Crystal record: Na8Li6Fe2O9 (P1)

The starting structure is that of Na14Cd2O9 (P-3), with Cd replaced by Fe, and the Na on one of its sites replaced by Li.

VASP relaxed the atoms and the lattice in PBE+U, with PBE PAW potentials (Li_sv, O, Na_pv, Fe_pv), a 520 eV cutoff, Gaussian smearing of 0.05 eV, U = 5.3 eV on Fe d and 4×4×3 k-points along the computed cell's own vectors. r2SCAN was run once at that geometry, with no U, from the same starting spins. The spins are collinear and spin–orbit coupling is left out, so no moment has an orbital part. An atom's moment is the part within a sphere round it, so the atoms' moments needn't add up to the cell's. In a test, such moments on V to Ni lay typically 0.2 to 0.4 μB from measured ordered moments. In a test, a search of spin orders like the one below ended with antiparallel spins for three in four known antiferromagnets, and with parallel ones for seven in eight ferromagnets.

Computing times, on virtual CPUs of a shared Intel Xeon server
Method | k-points | Work | Runs | Total CPU time
PBE+U (VASP) | 4×4×3 | 1 cell of 25 atoms, relaxed | 14 | 20 h
r2SCAN (VASP) | 4×4×3 | 1 cell of 25 atoms, fixed geometry | 1 | 2.6 h
A total includes any relaxation, mostly from another method's geometry, and further runs for band edges, spin states, other properties or references, whose cells and meshes can differ.

The PBE+U formation energy is against the pure elements, each relaxed by the same method but with no U on Fe. It includes the fitted corrections of Wang et al. (2021) that the Materials Project uses: −0.687 eV for each O and −2.256 eV for each Fe. In a test on known compounds, such values lay typically 0.05 eV per atom from measured enthalpies, and over 0.18 in one case of ten. It doesn't show whether the crystal is stable against other compounds.

The crystal is triclinic (P1). Its 25-atom cell in extended XYZ format, in Å:
25
Lattice="6.3249 0.0274 -0.0152 -3.1387 5.4302 0.0318 -0.0217 0.0397 8.9906" pbc="T T T"
Li 4.012 0.53 3.84
Li -0.693 2.253 5.129
Li 1.598 1.731 3.835
Li 3.813 3.238 3.886
Li -0.906 4.935 5.152
Li 1.537 3.741 5.136
O -0.925 5.381 3.272
O 1.989 3.572 3.254
O -1.117 1.985 3.258
O 4.025 0.068 5.726
O 1.174 1.883 5.715
O 4.243 3.519 5.76
O 0.002 0.053 8.984
O 3.18 1.899 8.454
O 0.065 3.632 0.541
Na 0.833 2.042 8.051
Na 5.029 1.742 0.897
Na 1.039 5.204 8.104
Na -1.8 3.794 8.089
Na 6.308 0.048 2.586
Na 3.141 5.468 6.397
Na 2.394 3.468 0.93
Na 2.161 0.325 0.912
Fe 3.157 1.833 6.429
Fe -0.019 3.639 2.56

Spin moments in μB, in the same order of atoms:
PBE+U: 0.00 0.00 0.00 0.00 0.00 0.00 0.04 0.03 0.03 0.04 0.04 0.03 0.00 0.04 0.05 0.00 0.00 0.00 0.00 0.00 0.00 0.00 0.00 3.67 3.67
r2SCAN: 0.00 0.00 0.00 0.00 0.00 0.00 0.08 0.07 0.07 0.08 0.07 0.08 0.00 0.10 0.10 0.00 0.00 0.00 0.00 0.00 0.00 0.00 0.00 3.52 3.52

Property | Method and value
Net spin moment of the 25-atom cell | PBE+U gives 8.00 μB, r2SCAN gives 8.06 μB
Formation energy | PBE+U gives −1.671 eV/atom
Volume | PBE+U gives 12.38 Å³ per atom

In PBE+U the state given has parallel spins, and a gap at the computed k-points. Its spins started with sizes of 5 μB on Fe. The crystal was first relaxed from a start with parallel spins, and one other pattern of signs was then tried at that geometry. The first state was taken further. The other had antiparallel spins that cancel, and lay 16 meV per atom of Fe above it. An order that wasn't tried may lie lower. While the symmetry was kept, the lowest of these states had partly filled d levels and no gap. So it was relaxed again with no symmetry, which lets the d orbitals fill otherwise. That lowered it by 77 meV per atom, and gave the structure and values here. The orders weren't compared again. Any distortions of under 0.02 Å were then averaged out. The crystal started in the space group P-3 and ended in P1. That change may belong to this one state at 0 K, and need not be seen in a sample.